Relaxed structures: AlB2N3

Sheets with different numbers of (0001) layers were taken from layered AlB2N3, stacked as in the bulk. Each sheet stands free in vacuum, and its atoms and in-plane lattice relaxed.

AlB2N3 (P63/mcm), relaxed in r2SCAN+rVV10:
{"group": "P6_3/mcm", "cell": {"a": 4.673, "c": 6.967}, "sites": [["Al", "2a", 0, 0, 0.25], ["B", "4c", "1/3", "2/3", 0.25], ["N", "6g", 0, 0.3805, 0.75]]}

AlB2N3 (P63/mcm), relaxed in rVV10:
{"group": "P6_3/mcm", "cell": {"a": 4.706, "c": 7.051}, "sites": [["Al", "2a", 0, 0, 0.25], ["B", "4c", "1/3", "2/3", 0.25], ["N", "6g", 0, 0.3808, 0.75]]}

A sheet of AlB2N3 (P63/mcm), 1 layer, relaxed in r2SCAN+rVV10:
6
Lattice="4.6738 0 0 -2.3369 4.0476 0 0 0 13" pbc="T T F"
Al 0 0 6.5
N 1.779 0 6.5
B 2.337 1.349 6.5
N -0.889 1.54 6.5
N 1.448 2.507 6.5
B 0 2.698 6.5

A sheet of AlB2N3 (P63/mcm), 1 layer, relaxed in rVV10:
6
Lattice="4.7061 0 0 -2.353 4.0756 0 0 0 13" pbc="T T F"
Al 0 0 6.5
N 1.792 0 6.5
B 2.353 1.359 6.5
N -0.896 1.552 6.5
N 1.457 2.524 6.5
B 0 2.717 6.5

A sheet of AlB2N3 (P63/mcm), 2 layers, relaxed in r2SCAN+rVV10:
12
Lattice="4.6735 0 0 -2.3367 4.0474 0 0 0 16.5257" pbc="T T F"
Al 0 0 6.488
N 1.778 0 6.504
B 2.337 1.349 6.511
N -0.889 1.54 6.504
N 1.448 2.507 6.504
B 0 2.698 6.511
Al 0 0 10.037
N 2.895 0 10.021
B 2.337 1.349 10.015
N 0.889 1.54 10.021
N -1.448 2.507 10.021
B 0 2.698 10.015

A sheet of AlB2N3 (P63/mcm), 2 layers, relaxed in rVV10:
12
Lattice="4.7058 0 0 -2.3529 4.0753 0 0 0 16.5257" pbc="T T F"
Al 0 0 6.463
N 1.792 0 6.475
B 2.353 1.358 6.48
N -0.896 1.552 6.475
N 1.457 2.524 6.475
B 0 2.717 6.48
B 2.353 1.358 10.046
B 0 2.717 10.046
Al 0 0 10.063
N 2.914 0 10.051
N 0.896 1.552 10.051
N -1.457 2.524 10.051

A sheet of AlB2N3 (P63/mcm), 3 layers, relaxed in r2SCAN+rVV10:
18
Lattice="4.6732 0 0 -2.3366 4.0471 0 0 0 20.0513" pbc="T T F"
Al 0 0 6.501
N 1.778 0 6.519
B 2.337 1.349 6.526
N -0.889 1.54 6.519
N 1.448 2.507 6.519
B 0 2.698 6.526
Al 0 0 10.026
N 2.895 0 10.026
B 2.337 1.349 10.026
N 0.889 1.54 10.026
N -1.448 2.507 10.026
B 0 2.698 10.026
N 1.778 0 13.532
B 2.337 1.349 13.525
N -0.889 1.54 13.532
N 1.448 2.507 13.532
B 0 2.698 13.525
Al 0 0 13.55

A sheet of AlB2N3 (P63/mcm), 3 layers, relaxed in rVV10:
18
Lattice="4.7057 0 0 -2.3528 4.0752 0 0 0 20.0513" pbc="T T F"
Al 0 0 6.455
N 1.792 0 6.47
B 2.353 1.358 6.475
N -0.896 1.552 6.47
N 1.457 2.524 6.47
B 0 2.717 6.475
Al 0 0 10.026
N 2.914 0 10.026
B 2.353 1.358 10.026
N 0.896 1.552 10.026
N -1.457 2.524 10.026
B 0 2.717 10.026
Al 0 0 13.596
N 1.792 0 13.582
B 2.353 1.358 13.576
N -0.896 1.552 13.582
N 1.457 2.524 13.582
B 0 2.717 13.576

A sheet of AlB2N3 (P63/mcm), 5 layers, relaxed in r2SCAN+rVV10:
30
Lattice="4.6735 0 0 -2.3367 4.0474 0 0 0 27.1026" pbc="T T F"
Al 0 0 6.502
N 1.778 0 6.52
B 2.337 1.349 6.527
N -0.889 1.54 6.52
N 1.448 2.507 6.52
B 0 2.698 6.527
Al 0 0 10.034
N 2.895 0 10.036
B 2.337 1.349 10.036
N 0.889 1.54 10.036
N -1.448 2.508 10.036
B 0 2.698 10.036
Al 0 0 13.551
N 1.778 0 13.551
B 2.337 1.349 13.551
N -0.889 1.54 13.551
N 1.448 2.508 13.551
B 0 2.698 13.551
Al 0 0 17.069
N 2.895 0 17.067
B 2.337 1.349 17.066
N 0.889 1.54 17.067
N -1.448 2.508 17.067
B 0 2.698 17.066
Al 0 0 20.6
N 1.778 0 20.583
B 2.337 1.349 20.576
N -0.889 1.54 20.583
N 1.448 2.507 20.583
B 0 2.698 20.576

A sheet of AlB2N3 (P63/mcm), 5 layers, relaxed in rVV10:
30
Lattice="4.7058 0 0 -2.3529 4.0753 0 0 0 27.1026" pbc="T T F"
Al 0 0 6.451
N 1.792 0 6.465
B 2.353 1.358 6.471
N -0.896 1.552 6.465
N 1.457 2.524 6.465
B 0 2.717 6.471
Al 0 0 10.016
N 2.914 0 10.017
B 2.353 1.358 10.018
N 0.896 1.552 10.017
N -1.457 2.524 10.017
B 0 2.717 10.018
Al 0 0 13.551
N 1.792 0 13.551
B 2.353 1.358 13.551
N -0.896 1.552 13.551
N 1.457 2.524 13.551
B 0 2.717 13.551
Al 0 0 17.087
N 2.914 0 17.086
B 2.353 1.358 17.085
N 0.896 1.552 17.086
N -1.457 2.524 17.086
B 0 2.717 17.085
N 1.792 0 20.637
B 2.353 1.358 20.631
N -0.896 1.552 20.637
N 1.457 2.524 20.637
B 0 2.717 20.631
Al 0 0 20.651
